Orthorhombic Mo3Mn3Ir3SiGe2 from first principles

Mo3Mn3Ir3SiGe2 was modelled from MoMnIrSi (F-43m) by replacing 66.7% of the Si by Ge in an ordered pattern.

The geometry is from r2SCAN (500 eV cutoff) under symmetry constraints. Values from the machine-learned potential MACE-MPA-0 follow a separate relaxation.

Computing times, on virtual CPUs of a shared AMD EPYC server
Method | k-points | One run
r2SCAN | 7×7×7 | 3.1 min on 2 CPUs
r2SCAN+rVV10 | 7×7×7 | 92 s on 2 CPUs
MACE-MPA-0 | n/a | under 1 s on 1 CPU
PBEsol+DMFT (w2dynamics) | 8×8×8 | not given
One run is the wall time to compute the 12-atom cell from scratch, at fixed geometry with those k-points, plus any analysis of its bands, orbitals and charges, which differs between methods. DMFT's k-points and times are for primitive cells, which can have fewer atoms, and one run covers its bands and all the iterations of its loop.

r2SCAN tends to overstate a metal's moments. The formation energy's elemental references include antiferromagnetic fcc Mn. Bulk Mo3Mn3Ir3SiGe2 was computed with parallel spins. At its relaxed geometry under PBEsol, one antiparallel start ends within 15 meV per magnetic atom, so the true order is left open. That test may not hold for r2SCAN, which finds much larger moments.

The crystal is orthorhombic, Imm2 (No. 44), with a = 4.275 Å, b = 12.828 Å, c = 6.054 Å. Its sites are Ge 4d (0, 0.1666, 0.250); Si 2b (0, 1/2, 0.249); Mn 4d (0, 0.1674, 0.749), 2b (1/2, 0, 0.252); Mo 4d (0, 0.3349, 0.002), 2a (0, 0, 0.996); Ir 4d (0, 0.3364, 0.496), 2a (0, 0, 0.508).

Formation energy (eV/atom): MACE-MPA-0 gives −0.262
Volume per atom (Å³): MACE-MPA-0 gives 13.95
Bulk modulus (GPa): MACE-MPA-0 gives 238

The hybrid HSE06 in a DFT program has no result, as its electronic state failed the program's own checks. Dynamical mean-field theory (PBEsol+DMFT in w2dynamics; U = 6 eV and J = 0.76 eV on Mn d; U = 3.2 eV and J = 0.53 eV on Mo d) describes the paramagnet at 600 K. Such results depend on U and J. The paramagnet is a bad metal, in which d electrons of Mn scatter too strongly to form quasiparticles, so it has no mass enhancement. It has unscreened d moments of up to 2.8 μB.

At 0 K, r2SCAN finds no imaginary vibration at the zone centre.